Computed properties of V16ON (Cmmm)

This crystal was built from V8O (P42/mnm) by replacing 50% of the O by N in an ordered pattern.

Our DFT code relaxed the cell in r2SCAN, with our DFT code's soft PAW datasets, plane waves to 500 eV, Gaussian smearing of 0.1 eV. A copy was also relaxed with the hybrid HSE06 (our DFT code), PBEsol (our DFT code) and the machine-learned potential PET-OMAD-S.

Computing times, on virtual CPUs of a shared AMD EPYC server
Method | k-points | One run
r2SCAN (our DFT code) | 4×4×10 | 98 s on 1 CPU
PBEsol (our DFT code) | 4×4×10 | 75 s on 1 CPU
r2SCAN+D3(BJ) (our DFT code) | 4×4×10 | 68 s on 1 CPU
HSE06 (our DFT code) | 4×4×10 | 79 s on 8 CPUs
PET-OMAD-S | n/a | under 1 s on 1 CPU
One run is the wall time to compute the 18-atom cell from scratch, at fixed geometry with those k-points, plus any analysis of its bands, orbitals and charges, which differs between methods.

HSE06 tends to make a metal's bands too wide and its moments too large, so a GGA is often nearer to measurement. The density of states is a broadened average over interpolated bands, and can be 20% or more from the value at the Fermi level itself.

data_V16ON
_symmetry_space_group_name_H-M 'Cmmm'
_symmetry_Int_Tables_number 65
_cell_length_a 12.219
_cell_length_b 12.341
_cell_length_c 2.956
_cell_angle_alpha 90
_cell_angle_beta 90
_cell_angle_gamma 90
loop_
_atom_site_label
_atom_site_fract_x
_atom_site_fract_y
_atom_site_fract_z
N1 0 0 0
O1 0 0.5 0.5
V1 0 0.1552 0
V2 0.3429 0 0.5
V3 0 0.3817 0
V4 0.1133 0 0.5
V5 0.2447 0.128 0
V6 0.1279 0.256 0.5

Property | r2SCAN | HSE06 | PBEsol | PET-OMAD-S
Formation energy (eV/atom) | −0.468 | −0.483 | −0.453 | n/a
Volume per atom (Å³) | 12.38 | 12.15 | 12.12 | 12.15
Bulk modulus (GPa) | 213 | 229 | 217 | 194
Density of states within 0.4 eV of E_F (states/eV per atom) | 0.94 | 0.67 | 0.97 | n/a
Shear modulus (GPa) | 67 | n/a | 72 | 57
Debye temperature from elasticity (K) | 473 | n/a | 488 | 436

It has no band gap in r2SCAN, and the states at the Fermi level are mainly V d. It has none in HSE06 either. GAM in the program VASP disagrees on the formation energy, giving −0.279 eV/atom.

At 0 K, PBEsol finds no imaginary vibration at the zone centre.